Relaxed structures: NiCu2Sn4

In NiCu2Sn4, every Ni atom was replaced by Co or Ag. Each began in the structure of NiCu2Sn4, and the atoms and the lattice relaxed within its symmetry.

NiCu2Sn4 (C2/m), relaxed in PBEsol:
{"group": "C2/m", "cell": {"a": 12.279, "b": 4.117, "c": 5.348, "beta": 105.83}, "sites": [["Cu", "4i", 0.2154, 0, 0.3467], ["Ni", "2a", 0, 0, 0], ["Sn", "4i", 0.0622, 0.5, 0.3009], ["Sn", "4i", 0.17, 0, 0.8195]]}

NiCu2Sn4 (C2/m), relaxed in HSE06:
{"group": "C2/m", "cell": {"a": 12.357, "b": 4.122, "c": 5.429, "beta": 105.21}, "sites": [["Cu", "4i", 0.215, 0, 0.3486], ["Ni", "2a", 0, 0, 0], ["Sn", "4i", 0.0592, 0.5, 0.2981], ["Sn", "4i", 0.1707, 0, 0.8246]]}

NiCu2Sn4 (C2/m), relaxed in HSE12:
{"group": "C2/m", "cell": {"a": 12.335, "b": 4.111, "c": 5.421, "beta": 105.04}, "sites": [["Cu", "4i", 0.2149, 0, 0.3491], ["Ni", "2a", 0, 0, 0], ["Sn", "4i", 0.0585, 0.5, 0.2974], ["Sn", "4i", 0.171, 0, 0.8257]]}

CoCu2Sn4 (C2/m), relaxed in PBEsol:
{"group": "C2/m", "cell": {"a": 12.267, "b": 4.059, "c": 5.345, "beta": 105.52}, "sites": [["Co", "2a", 0, 0, 0], ["Cu", "4i", 0.2146, 0, 0.3446], ["Sn", "4i", 0.0603, 0.5, 0.2973], ["Sn", "4i", 0.1679, 0, 0.8191]]}

CoCu2Sn4 (C2/m), relaxed in HSE12:
{"group": "C2/m", "cell": {"a": 12.307, "b": 4.061, "c": 5.395, "beta": 104.45}, "sites": [["Co", "2a", 0, 0, 0], ["Cu", "4i", 0.2125, 0, 0.346], ["Sn", "4i", 0.0554, 0.5, 0.2918], ["Sn", "4i", 0.1694, 0, 0.8242]]}

AgCu2Sn4 (C2/m), relaxed in PBEsol:
{"group": "C2/m", "cell": {"a": 12.764, "b": 4.248, "c": 5.567, "beta": 107.26}, "sites": [["Ag", "2a", 0, 0, 0], ["Cu", "4i", 0.2157, 0, 0.3427], ["Sn", "4i", 0.0738, 0.5, 0.3367], ["Sn", "4i", 0.1794, 0, 0.8139]]}

AgCu2Sn4 (C2/m), relaxed in HSE06:
{"group": "C2/m", "cell": {"a": 13.086, "b": 4.302, "c": 5.534, "beta": 106.92}, "sites": [["Ag", "2a", 0, 0, 0], ["Cu", "4i", 0.2152, 0, 0.3427], ["Sn", "4i", 0.0744, 0.5, 0.3415], ["Sn", "4i", 0.1786, 0, 0.8152]]}

AgCu2Sn4 (C2/m), relaxed in HSE12:
{"group": "C2/m", "cell": {"a": 13.069, "b": 4.304, "c": 5.52, "beta": 106.92}, "sites": [["Ag", "2a", 0, 0, 0], ["Cu", "4i", 0.2149, 0, 0.3434], ["Sn", "4i", 0.0739, 0.5, 0.3414], ["Sn", "4i", 0.1788, 0, 0.8155]]}

AgCu2Sn4 (C2/m), held on the lattice of NiCu2Sn4, relaxed in r2SCAN:
{"group": "C2/m", "cell": {"a": 12.361, "b": 4.144, "c": 5.363, "beta": 105.24}, "sites": [["Ag", "2a", 0, 0, 0], ["Cu", "4i", 0.2155, 0, 0.3399], ["Sn", "4i", 0.0736, 0.5, 0.3367], ["Sn", "4i", 0.1802, 0, 0.8136]]}

AgCu2Sn4 (C2/m), held on the lattice of NiCu2Sn4, relaxed in PBEsol:
{"group": "C2/m", "cell": {"a": 12.279, "b": 4.117, "c": 5.348, "beta": 105.83}, "sites": [["Ag", "2a", 0, 0, 0], ["Cu", "4i", 0.2156, 0, 0.34], ["Sn", "4i", 0.0726, 0.5, 0.3351], ["Sn", "4i", 0.1792, 0, 0.8122]]}

AgCu2Sn4 (C2/m), held on the lattice of NiCu2Sn4, relaxed in HSE12:
{"group": "C2/m", "cell": {"a": 12.337, "b": 4.111, "c": 5.421, "beta": 105.03}, "sites": [["Ag", "2a", 0, 0, 0], ["Cu", "4i", 0.2149, 0, 0.3415], ["Sn", "4i", 0.072, 0.5, 0.3366], ["Sn", "4i", 0.1799, 0, 0.8152]]}
